Relaxed structures: MgCdZn2S4

In MgCdZn2S4, one Zn atom in 8 was replaced by Al, Cu or Hg. All runs used one cell of 32 atoms, in which the atoms and the lattice relaxed.

MgCdZn2S4 (I-42m), relaxed in SG4 (VASP):
{"group": "I-42m", "cell": {"a": 5.512, "c": 11.208}, "sites": [["Cd", "2b", 0, 0, 0.5], ["Mg", "2a", 0, 0, 0], ["S", "8i", 0.2432, 0.2432, 0.1351], ["Zn", "4d", 0, 0.5, 0.25]]}

MgCdZn2S4 (I-42m), relaxed in r2SCAN+D3(BJ)-ATM (our DFT code):
{"group": "I-42m", "cell": {"a": 5.529, "c": 11.219}, "sites": [["Cd", "2b", 0, 0, 0.5], ["Mg", "2a", 0, 0, 0], ["S", "8i", 0.2424, 0.2424, 0.1347], ["Zn", "4d", 0, 0.5, 0.25]]}

Al substituting for Zn in MgCdZn2S4 (I-42m), 1 in 8, relaxed in r2SCAN (our DFT code):
{"group": "I-4", "cell": {"a": 7.895, "c": 22.528}, "sites": [["Al", "2b", 0, 0, 0.5], ["Cd", "8g", 0.2466, 0.7475, 0.1262], ["Mg", "8g", 0.2481, 0.7492, 0.3746], ["S", "8g", 0.0065, 0.2427, 0.5561], ["S", "8g", 0.0078, 0.7479, 0.8086], ["S", "8g", 0.0081, 0.2494, 0.0578], ["S", "8g", 0.0085, 0.7513, 0.3068], ["Zn", "2a", 0, 0, 0], ["Zn", "2c", 0, 0.5, 0.25], ["Zn", "2d", 0, 0.5, 0.75], ["Zn", "4e", 0, 0, 0.2484], ["Zn", "4f", 0, 0.5, 0.0021]]}

Al substituting for Zn in MgCdZn2S4 (I-42m), 1 in 8, relaxed in PBEsol (our DFT code):
{"group": "I-4", "cell": {"a": 7.839, "c": 22.463}, "sites": [["Al", "2b", 0, 0, 0.5], ["Cd", "8g", 0.2467, 0.7473, 0.1262], ["Mg", "8g", 0.2485, 0.7491, 0.3744], ["S", "8g", 0.005, 0.2449, 0.5562], ["S", "8g", 0.006, 0.7481, 0.8083], ["S", "8g", 0.0066, 0.249, 0.0577], ["S", "8g", 0.0072, 0.7513, 0.3066], ["Zn", "2a", 0, 0, 0], ["Zn", "2c", 0, 0.5, 0.25], ["Zn", "2d", 0, 0.5, 0.75], ["Zn", "4e", 0, 0, 0.2485], ["Zn", "4f", 0, 0.5, 0.0023]]}

Al substituting for Zn in MgCdZn2S4 (I-42m), 1 in 8, relaxed in r2SCAN+D3(BJ)-ATM (our DFT code):
{"group": "I-4", "cell": {"a": 7.864, "c": 22.436}, "sites": [["Al", "2b", 0, 0, 0.5], ["Cd", "8g", 0.2466, 0.7474, 0.1262], ["Mg", "8g", 0.2481, 0.7493, 0.3746], ["S", "8g", 0.0065, 0.243, 0.5561], ["S", "8g", 0.0079, 0.7479, 0.8086], ["S", "8g", 0.0082, 0.2494, 0.0578], ["S", "8g", 0.0087, 0.7514, 0.3068], ["Zn", "2a", 0, 0, 0], ["Zn", "2c", 0, 0.5, 0.25], ["Zn", "2d", 0, 0.5, 0.75], ["Zn", "4e", 0, 0, 0.2484], ["Zn", "4f", 0, 0.5, 0.0019]]}

Cu substituting for Zn in MgCdZn2S4 (I-42m), 1 in 8, spin-polarized, relaxed in r2SCAN (our DFT code):
{"group": "I-4", "cell": {"a": 7.83, "c": 22.495}, "sites": [["Cd", "8g", 0.2481, 0.7499, 0.6245], ["Cu", "2b", 0, 0, 0.5], ["Mg", "8g", 0.2484, 0.2492, 0.6244], ["S", "8g", 0.007, 0.7504, 0.3077], ["S", "8g", 0.0071, 0.2473, 0.5561], ["S", "8g", 0.0072, 0.2499, 0.0577], ["S", "8g", 0.0078, 0.7496, 0.8079], ["Zn", "2a", 0, 0, 0], ["Zn", "2c", 0, 0.5, 0.25], ["Zn", "2d", 0, 0.5, 0.75], ["Zn", "4e", 0, 0, 0.2497], ["Zn", "4f", 0, 0.5, 0.5001]]}

Cu substituting for Zn in MgCdZn2S4 (I-42m), 1 in 8, spin-polarized, relaxed in PBEsol (our DFT code):
{"group": "I-4", "cell": {"a": 7.754, "c": 22.532}, "sites": [["Cd", "8g", 0.2482, 0.7498, 0.6245], ["Cu", "2b", 0, 0, 0.5], ["Mg", "8g", 0.2479, 0.2492, 0.6244], ["S", "8g", 0.0052, 0.2457, 0.5562], ["S", "8g", 0.0058, 0.7502, 0.3075], ["S", "8g", 0.0061, 0.2503, 0.0574], ["S", "8g", 0.0066, 0.7498, 0.8077], ["Zn", "2a", 0, 0, 0], ["Zn", "2c", 0, 0.5, 0.25], ["Zn", "2d", 0, 0.5, 0.75], ["Zn", "4e", 0, 0, 0.2497], ["Zn", "4f", 0, 0.5, 0.5009]]}

Cu substituting for Zn in MgCdZn2S4 (I-42m), 1 in 8, spin-polarized, relaxed in r2SCAN+D3(BJ)-ATM (our DFT code):
{"group": "I-4", "cell": {"a": 7.798, "c": 22.437}, "sites": [["Cd", "8g", 0.2481, 0.7501, 0.6244], ["Cu", "2b", 0, 0, 0.5], ["Mg", "8g", 0.2483, 0.2493, 0.6244], ["S", "8g", 0.0072, 0.2476, 0.5561], ["S", "8g", 0.0074, 0.7505, 0.3077], ["S", "8g", 0.0076, 0.25, 0.0577], ["S", "8g", 0.0079, 0.7495, 0.808], ["Zn", "2a", 0, 0, 0], ["Zn", "2c", 0, 0.5, 0.25], ["Zn", "2d", 0, 0.5, 0.75], ["Zn", "4e", 0, 0, 0.2496], ["Zn", "4f", 0, 0.5, 0.5001]]}

Hg substituting for Zn in MgCdZn2S4 (I-42m), 1 in 8, relaxed in r2SCAN (our DFT code):
{"group": "I-4", "cell": {"a": 7.91, "c": 22.569}, "sites": [["Cd", "8g", 0.245, 0.7535, 0.1266], ["Hg", "2b", 0, 0, 0.5], ["Mg", "8g", 0.2457, 0.2473, 0.1264], ["S", "8g", 0.007, 0.7479, 0.3083], ["S", "8g", 0.0071, 0.2666, 0.563], ["S", "8g", 0.0075, 0.2501, 0.0574], ["S", "8g", 0.008, 0.7531, 0.8055], ["Zn", "2a", 0, 0, 0], ["Zn", "2c", 0, 0.5, 0.25], ["Zn", "2d", 0, 0.5, 0.75], ["Zn", "4e", 0, 0, 0.2525], ["Zn", "4f", 0, 0.5, 0]]}

Hg substituting for Zn in MgCdZn2S4 (I-42m), 1 in 8, relaxed in PBEsol (our DFT code):
{"group": "I-4", "cell": {"a": 7.854, "c": 22.48}, "sites": [["Cd", "8g", 0.2449, 0.7538, 0.1266], ["Hg", "2b", 0, 0, 0.5], ["Mg", "8g", 0.2456, 0.2475, 0.1264], ["S", "8g", 0.0054, 0.7478, 0.3082], ["S", "8g", 0.0057, 0.2662, 0.5627], ["S", "8g", 0.0061, 0.2501, 0.0572], ["S", "8g", 0.0068, 0.753, 0.8054], ["Zn", "2a", 0, 0, 0], ["Zn", "2c", 0, 0.5, 0.25], ["Zn", "2d", 0, 0.5, 0.75], ["Zn", "4e", 0, 0, 0.2525], ["Zn", "4f", 0, 0.5, 0.0001]]}

Hg substituting for Zn in MgCdZn2S4 (I-42m), 1 in 8, relaxed in SG4 (VASP):
{"group": "I-4", "cell": {"a": 7.853, "c": 22.467}, "sites": [["Cd", "8g", 0.2447, 0.7539, 0.1266], ["Hg", "2b", 0, 0, 0.5], ["Mg", "8g", 0.2455, 0.2474, 0.1264], ["S", "8g", 0.0061, 0.7478, 0.3082], ["S", "8g", 0.0064, 0.2664, 0.5628], ["S", "8g", 0.0069, 0.2501, 0.0572], ["S", "8g", 0.0076, 0.7531, 0.8053], ["Zn", "2a", 0, 0, 0], ["Zn", "2c", 0, 0.5, 0.25], ["Zn", "2d", 0, 0.5, 0.75], ["Zn", "4e", 0, 0, 0.2525], ["Zn", "4f", 0, 0.5, 0.0002]]}

Hg substituting for Zn in MgCdZn2S4 (I-42m), 1 in 8, relaxed in r2SCAN+D3(BJ)-ATM (our DFT code):
{"group": "I-4", "cell": {"a": 7.878, "c": 22.489}, "sites": [["Cd", "8g", 0.2448, 0.7537, 0.1266], ["Hg", "2b", 0, 0, 0.5], ["Mg", "8g", 0.2456, 0.2473, 0.1264], ["S", "8g", 0.0071, 0.7478, 0.3084], ["S", "8g", 0.0072, 0.2667, 0.563], ["S", "8g", 0.0077, 0.2501, 0.0574], ["S", "8g", 0.0082, 0.7532, 0.8055], ["Zn", "2a", 0, 0, 0], ["Zn", "2c", 0, 0.5, 0.25], ["Zn", "2d", 0, 0.5, 0.75], ["Zn", "4e", 0, 0, 0.2526], ["Zn", "4f", 0, 0.5, 0.0001]]}
